Computed properties of V2MoPd (P4/mmm)

V2MoPd was built from Ta2MoPd (P4/mmm) by replacing Ta by V.

How was it computed?
The geometry is from r2SCAN (our DFT code, 500 eV cutoff) under symmetry constraints. Values from the hybrid HSE06 (our DFT code) follow a separate relaxation.

Computing times, on virtual CPUs of a shared AMD EPYC server
Method | k-points | One run
r2SCAN (our DFT code) | 12×12×6 | 28 s on 1 CPU
MS2 (GPAW) | 12×12×6 | not given
HSE06 (our DFT code) | 10×10×5 | 57 s on 2 CPUs
One run is the wall time to compute the 4-atom cell from scratch, at fixed geometry with those k-points, plus any analysis of its bands, orbitals and charges, which differs between methods.

The plasma energy is the unscreened one, from the bands' slopes on the Fermi surface, which was sampled on a fine grid of its own, and not on the k-mesh. It is not the plasmon's energy, which is shifted by transitions between bands. Among metals that have been measured, Drude fits to optical data mostly come within 10% of such values for simple and noble metals. They are up to about 40% lower for transition metals and their compounds, and lower still for strongly correlated ones. The mean over directions is a root mean square. The product ρλ of resistivity and mean free path follows from the Fermi surface alone, which was sampled on a fine grid of its own, and not on the k-mesh. It assumes one mean free path λ for all electrons, and gives neither ρ nor λ by itself. The smaller it is, the less resistivity a thin film's or wire's surfaces add. As a guide to real films it is rough: among metals that have been measured, fits to resistivity against thickness match it for some, and are larger for most, at times tenfold. The mean over directions is a harmonic one. HSE06 tends to make a metal's bands too wide and its moments too large, so a GGA is often nearer to measurement.

What does the calculation predict?
Method | Formation energy (eV/atom) | Volume per atom (Å³) | Drude plasma energy (mean over directions), in eV | Resistivity times mean free path, ρλ (mean over directions), in 10⁻¹⁶ Ω m²
r2SCAN | −0.113 | 14.28 | 4.69 | 7.66
HSE06 | −0.116 | 14.10 | n/a | n/a

It has no band gap in r2SCAN, and the states at the Fermi level are mainly V d. It has none in HSE06 either. Local-orbital vdW-DF2 in the program SIESTA disagrees on the volume per atom, giving 15.58 Å³.

What is known of its stability?
At 0 K, r2SCAN finds no imaginary vibration at the zone centre, though PBEsol in our DFT code finds an imaginary vibration in a supercell of 128 atoms, which may only come from too few k-points.

Where are the atoms?
data_V2MoPd
_symmetry_space_group_name_H-M 'P4/mmm'
_symmetry_Int_Tables_number 123
_cell_length_a 3.082
_cell_length_b 3.082
_cell_length_c 6.013
_cell_angle_alpha 90
_cell_angle_beta 90
_cell_angle_gamma 90
loop_
_atom_site_label
_atom_site_fract_x
_atom_site_fract_y
_atom_site_fract_z
Mo1 0.5 0.5 0
Pd1 0.5 0.5 0.5
V1 0 0 0.2332